Relaxed structures: Mn2Rh3Ge

The outermost plane of Mn on both faces of a (010) film of Mn2Rh3Ge was replaced by Cr, Fe or Re. The film has 24 atoms in its cell. They relaxed, at the in-plane lattice that an earlier step gave it.

A (010) film of Mn2Rh3Ge, about 13 Å thick (on the ordered crystal's own axes), spin-polarized, relaxed in PBEsol:
24
Lattice="5.9875 0 0 0 4.2436 0 0 0 23.7248" pbc="T T F"
Mn 0 0 6.475
Ge 2.994 0 6.489
Rh 1.57 2.122 6.705
Rh 4.418 2.122 6.705
Rh 1.498 0 8.679
Rh 4.49 0 8.679
Mn 0 2.122 8.668
Mn 2.994 2.122 8.697
Ge 2.994 0 10.683
Mn 0 0 10.8
Rh 1.548 2.122 10.846
Rh 4.439 2.122 10.846
Rh 1.548 0 12.879
Rh 4.439 0 12.879
Mn 0 2.122 12.925
Ge 2.994 2.122 13.042
Mn 2.994 0 15.028
Rh 1.498 2.122 15.046
Rh 4.49 2.122 15.046
Mn 0 0 15.057
Rh 1.57 0 17.02
Rh 4.418 0 17.02
Ge 2.994 2.122 17.235
Mn 0 2.122 17.25

A (010) film of Mn2Rh3Ge, about 13 Å thick (on the ordered crystal's own axes), spin-polarized, relaxed in r2SCAN:
24
Lattice="5.9875 0 0 0 4.2436 0 0 0 23.7248" pbc="T T F"
Mn 0 0 6.381
Ge 2.994 0 6.451
Rh 1.573 2.122 6.567
Rh 4.414 2.122 6.567
Rh 1.508 0 8.617
Rh 4.479 0 8.617
Mn 0 2.122 8.623
Mn 2.994 2.122 8.638
Ge 2.994 0 10.649
Mn 0 0 10.777
Rh 1.566 2.122 10.841
Rh 4.422 2.122 10.841
Rh 1.566 0 12.884
Rh 4.422 0 12.884
Mn 0 2.122 12.948
Ge 2.994 2.122 13.076
Mn 0 0 15.102
Mn 2.994 0 15.087
Rh 1.508 2.122 15.108
Rh 4.479 2.122 15.108
Rh 1.573 0 17.158
Rh 4.414 0 17.158
Mn 0 2.122 17.344
Ge 2.994 2.122 17.273

A (010) film of Mn2Rh3Ge, about 13 Å thick (on the ordered crystal's own axes), with Cr for the outermost Mn, spin-polarized, relaxed in PBEsol:
24
Lattice="5.9875 0 0 0 4.2436 0 0 0 23.7756" pbc="T T F"
Cr 0 0 6.507
Ge 2.994 0 6.491
Rh 1.55 2.122 6.744
Rh 4.438 2.122 6.744
Rh 1.496 0 8.682
Rh 4.492 0 8.682
Mn 0 2.122 8.72
Mn 2.994 2.122 8.732
Ge 2.994 0 10.701
Mn 0 0 10.815
Rh 1.55 2.122 10.876
Rh 4.437 2.122 10.876
Rh 1.55 0 12.899
Rh 4.437 0 12.899
Mn 0 2.122 12.961
Ge 2.994 2.122 13.075
Mn 2.994 0 15.043
Mn 0 0 15.055
Rh 1.496 2.122 15.093
Rh 4.492 2.122 15.093
Rh 1.55 0 17.032
Rh 4.438 0 17.032
Cr 0 2.122 17.269
Ge 2.994 2.122 17.285

A (010) film of Mn2Rh3Ge, about 13 Å thick (on the ordered crystal's own axes), with Cr for the outermost Mn, spin-polarized, relaxed in r2SCAN:
24
Lattice="5.9875 0 0 0 4.2436 0 0 0 23.7756" pbc="T T F"
Cr 0 0 6.382
Ge 2.994 0 6.449
Rh 1.559 2.122 6.626
Rh 4.428 2.122 6.626
Rh 1.509 0 8.628
Rh 4.478 0 8.628
Mn 0 2.122 8.672
Mn 2.994 2.122 8.679
Ge 2.994 0 10.665
Mn 0 0 10.793
Rh 1.566 2.122 10.873
Rh 4.421 2.122 10.873
Rh 1.566 0 12.903
Rh 4.421 0 12.903
Mn 0 2.122 12.982
Ge 2.994 2.122 13.11
Mn 0 0 15.104
Mn 2.994 0 15.096
Rh 1.509 2.122 15.148
Rh 4.478 2.122 15.148
Rh 1.559 0 17.15
Rh 4.428 0 17.15
Ge 2.994 2.122 17.327
Cr 0 2.122 17.394

A (010) film of Mn2Rh3Ge, about 13 Å thick (on the ordered crystal's own axes), with Fe for the outermost Mn, spin-polarized, relaxed in PBEsol:
24
Lattice="5.9875 0 0 0 4.2436 0 0 0 23.7756" pbc="T T F"
Ge 2.994 0 6.51
Fe 0 0 6.586
Rh 1.528 2.122 6.701
Rh 4.46 2.122 6.701
Rh 1.493 0 8.688
Rh 4.495 0 8.688
Mn 0 2.122 8.716
Mn 2.994 2.122 8.701
Ge 2.994 0 10.706
Mn 0 0 10.828
Rh 1.555 2.122 10.868
Rh 4.432 2.122 10.868
Rh 1.555 0 12.907
Rh 4.432 0 12.907
Mn 0 2.122 12.947
Ge 2.994 2.122 13.069
Mn 0 0 15.06
Mn 2.994 0 15.075
Rh 1.493 2.122 15.088
Rh 4.495 2.122 15.088
Rh 1.528 0 17.075
Rh 4.46 0 17.075
Fe 0 2.122 17.189
Ge 2.994 2.122 17.266

A (010) film of Mn2Rh3Ge, about 13 Å thick (on the ordered crystal's own axes), with Fe for the outermost Mn, spin-polarized, relaxed in r2SCAN:
24
Lattice="5.9875 0 0 0 4.2436 0 0 0 23.7756" pbc="T T F"
Ge 2.994 0 6.435
Fe 0 0 6.51
Rh 1.526 2.122 6.574
Rh 4.462 2.122 6.574
Rh 1.502 0 8.621
Rh 4.485 0 8.621
Mn 2.994 2.122 8.645
Mn 0 2.122 8.674
Ge 2.994 0 10.68
Mn 0 0 10.799
Rh 1.567 2.122 10.865
Rh 4.421 2.122 10.865
Rh 1.567 0 12.911
Rh 4.421 0 12.911
Mn 0 2.122 12.977
Ge 2.994 2.122 13.095
Mn 0 0 15.101
Mn 2.994 0 15.13
Rh 1.502 2.122 15.154
Rh 4.485 2.122 15.154
Rh 1.526 0 17.202
Rh 4.462 0 17.202
Fe 0 2.122 17.266
Ge 2.994 2.122 17.34

A (010) film of Mn2Rh3Ge, about 13 Å thick (on the ordered crystal's own axes), with Re for the outermost Mn, spin-polarized, relaxed in PBEsol (doubtful):
24
Lattice="5.9875 0 0 0 4.2436 0 0 0 23.7756" pbc="T T F"
Ge 2.994 0 6.37
Rh 1.505 2.122 6.609
Rh 4.482 2.122 6.609
Re 0 0 6.67
Rh 1.543 0 8.671
Rh 4.444 0 8.671
Mn 0 2.122 8.672
Mn 2.994 2.122 8.684
Mn 0 0 10.8
Ge 2.994 0 10.773
Rh 1.548 2.122 10.858
Rh 4.44 2.122 10.858
Rh 1.548 0 12.918
Rh 4.44 0 12.918
Mn 0 2.122 12.976
Ge 2.994 2.122 13.002
Mn 0 0 15.104
Mn 2.994 0 15.092
Rh 1.543 2.122 15.105
Rh 4.444 2.122 15.105
Re 0 2.122 17.105
Rh 1.505 0 17.167
Rh 4.482 0 17.167
Ge 2.994 2.122 17.405

A (010) film of Mn2Rh3Ge, about 13 Å thick (on the ordered crystal's own axes), with Re for the outermost Mn, spin-polarized, relaxed in r2SCAN (doubtful):
24
Lattice="5.9875 0 0 0 4.2436 0 0 0 23.7756" pbc="T T F"
Ge 2.994 0 6.332
Re 0 0 6.467
Rh 1.521 2.122 6.531
Rh 4.466 2.122 6.531
Rh 1.509 0 8.586
Rh 4.479 0 8.586
Mn 2.994 2.122 8.648
Mn 0 2.122 8.689
Ge 2.994 0 10.705
Mn 0 0 10.795
Rh 1.57 2.122 10.859
Rh 4.418 2.122 10.859
Rh 1.57 0 12.917
Rh 4.418 0 12.917
Mn 0 2.122 12.981
Ge 2.994 2.122 13.071
Mn 0 0 15.087
Mn 2.994 0 15.128
Rh 1.509 2.122 15.19
Rh 4.479 2.122 15.19
Rh 1.521 0 17.245
Rh 4.466 0 17.245
Re 0 2.122 17.309
Ge 2.994 2.122 17.444
